Relaxed structures: La3Cu

Films of La3Cu with (100) faces were cut to different thicknesses. Each has the bulk's composition, and bare surfaces. The in-plane lattice was held at the bulk's, and all atoms relaxed.

The (100) surface of La3Cu (Pnma), 3.5 Å film, relaxed in r2SCAN:
8
Lattice="10.4795 0 0 0 6.7238 0 0 0 16.1326" pbc="T T F"
La 7.86 5.307 6.57
La 5.538 2.48 7.462
La 10.181 2.48 7.462
Cu 2.62 4.006 7.821
Cu 7.86 0.644 8.311
La 0.299 5.842 8.671
La 4.941 5.842 8.671
La 2.62 1.945 9.563

The (100) surface of La3Cu (Pnma), 3.5 Å film, relaxed in PBEsol:
8
Lattice="10.2717 0 0 0 6.4628 0 0 0 16.1326" pbc="T T F"
La 7.704 5.381 6.714
Cu 2.568 3.74 7.267
La 5.588 2.299 7.517
La 9.82 2.299 7.517
La 0.452 5.531 8.616
La 4.684 5.531 8.616
Cu 7.704 0.509 8.865
La 2.568 2.15 9.419

The (100) surface of La3Cu (Pnma), 7.0 Å film, relaxed in r2SCAN:
16
Lattice="10.4795 0 0 0 6.7238 0 0 0 19.6485" pbc="T T F"
La 7.86 5.705 6.686
Cu 2.62 3.681 7.272
La 5.63 2.399 7.613
La 10.09 2.399 7.613
La 0.648 5.667 8.586
La 4.592 5.667 8.586
Cu 7.86 0.809 8.833
La 2.62 2.326 9.777
La 7.86 4.398 9.871
Cu 2.62 5.915 10.815
La 5.888 1.057 11.062
La 9.832 1.057 11.062
La 0.39 4.325 12.036
La 4.85 4.325 12.036
Cu 7.86 3.043 12.377
La 2.62 1.018 12.963

The (100) surface of La3Cu (Pnma), 7.0 Å film, relaxed in PBEsol:
16
Lattice="10.2717 0 0 0 6.4628 0 0 0 19.6485" pbc="T T F"
La 7.704 5.436 6.743
Cu 2.568 3.529 7.249
La 5.535 2.296 7.649
La 9.873 2.296 7.649
La 0.614 5.462 8.569
La 4.522 5.462 8.569
Cu 7.704 0.749 8.905
La 2.568 2.253 9.739
La 7.704 4.21 9.909
Cu 2.568 5.714 10.744
La 5.75 1.001 11.079
La 9.658 1.001 11.079
La 0.399 4.167 11.999
La 4.737 4.167 11.999
Cu 7.704 2.934 12.399
La 2.568 1.027 12.906

The (100) surface of La3Cu (Pnma), 10.5 Å film, relaxed in r2SCAN:
24
Lattice="10.4795 0 0 0 6.7238 0 0 0 23.1644" pbc="T T F"
La 7.86 5.598 6.688
Cu 2.62 3.584 7.185
La 5.762 2.345 7.522
La 9.958 2.345 7.522
La 0.653 5.561 8.474
La 4.587 5.561 8.474
Cu 7.86 0.712 8.848
La 2.62 2.381 9.749
La 7.86 4.458 9.919
Cu 2.62 6.187 10.597
La 5.819 1.218 10.979
La 9.9 1.218 10.979
La 0.579 4.58 12.186
La 4.661 4.58 12.186
Cu 7.86 2.825 12.568
La 2.62 1.096 13.246
La 7.86 5.743 13.416
Cu 2.62 4.074 14.317
La 5.893 2.199 14.69
La 9.827 2.199 14.69
La 0.522 5.707 15.642
La 4.718 5.707 15.642
Cu 7.86 0.222 15.98
La 2.62 2.236 16.476

The (100) surface of La3Cu (Pnma), 10.5 Å film, relaxed in PBEsol:
24
Lattice="10.2717 0 0 0 6.4628 0 0 0 23.1644" pbc="T T F"
La 7.704 5.388 6.803
Cu 2.568 3.449 7.198
La 5.635 2.271 7.616
La 9.773 2.271 7.616
La 0.633 5.412 8.485
La 4.503 5.412 8.485
Cu 7.704 0.72 8.964
La 2.568 2.293 9.722
La 7.704 4.272 9.988
Cu 2.568 5.898 10.617
La 5.662 1.093 11.048
La 9.745 1.093 11.048
La 0.527 4.325 12.116
La 4.609 4.325 12.116
Cu 7.704 2.666 12.547
La 2.568 1.041 13.176
La 7.704 5.524 13.443
Cu 2.568 3.951 14.201
La 5.769 2.18 14.679
La 9.639 2.18 14.679
La 0.499 5.502 15.549
La 4.637 5.502 15.549
Cu 7.704 0.217 15.966
La 2.568 2.157 16.361
